Relaxed structures: ZrNb2Pt

Hydrostatic pressure was applied to ZrNb2Pt. The atoms and the lattice relaxed at each pressure.

ZrNb2Pt (Ama2), at 1.5 GPa, relaxed in r2SCAN (VASP):
{"group": "Ama2", "cell": {"a": 5.231, "b": 7.432, "c": 7.404}, "sites": [["Nb", "4a", 0, 0, 0.5041], ["Nb", "4b", 0.25, 0.3763, 0.3713], ["Pt", "4b", 0.25, 0.2525, 0.7501], ["Zr", "4b", 0.25, 0.1271, 0.1245]]}

ZrNb2Pt (Ama2), at 1.5 GPa, relaxed in PBEsol (VASP):
{"group": "Ama2", "cell": {"a": 5.191, "b": 7.368, "c": 7.341}, "sites": [["Nb", "4a", 0, 0, 0.504], ["Nb", "4b", 0.25, 0.3762, 0.3715], ["Pt", "4b", 0.25, 0.2522, 0.7501], ["Zr", "4b", 0.25, 0.127, 0.1244]]}

ZrNb2Pt (Ama2), at 3 GPa, relaxed in r2SCAN (VASP):
{"group": "Ama2", "cell": {"a": 5.219, "b": 7.413, "c": 7.385}, "sites": [["Nb", "4a", 0, 0, 0.5041], ["Nb", "4b", 0.25, 0.3763, 0.3713], ["Pt", "4b", 0.25, 0.2526, 0.7501], ["Zr", "4b", 0.25, 0.1271, 0.1245]]}

ZrNb2Pt (Ama2), at 3 GPa, relaxed in PBEsol (VASP):
{"group": "Ama2", "cell": {"a": 5.179, "b": 7.35, "c": 7.323}, "sites": [["Nb", "4a", 0, 0, 0.504], ["Nb", "4b", 0.25, 0.3762, 0.3715], ["Pt", "4b", 0.25, 0.2523, 0.7501], ["Zr", "4b", 0.25, 0.127, 0.1244]]}

ZrNb2Pt (Ama2), at 6 GPa, relaxed in r2SCAN (VASP):
{"group": "Ama2", "cell": {"a": 5.196, "b": 7.377, "c": 7.349}, "sites": [["Nb", "4a", 0, 0, 0.504], ["Nb", "4b", 0.25, 0.3762, 0.3714], ["Pt", "4b", 0.25, 0.2526, 0.7501], ["Zr", "4b", 0.25, 0.127, 0.1245]]}

ZrNb2Pt (Ama2), at 6 GPa, relaxed in PBEsol (VASP):
{"group": "Ama2", "cell": {"a": 5.157, "b": 7.315, "c": 7.289}, "sites": [["Nb", "4a", 0, 0, 0.5039], ["Nb", "4b", 0.25, 0.3761, 0.3715], ["Pt", "4b", 0.25, 0.2523, 0.7501], ["Zr", "4b", 0.25, 0.1269, 0.1244]]}
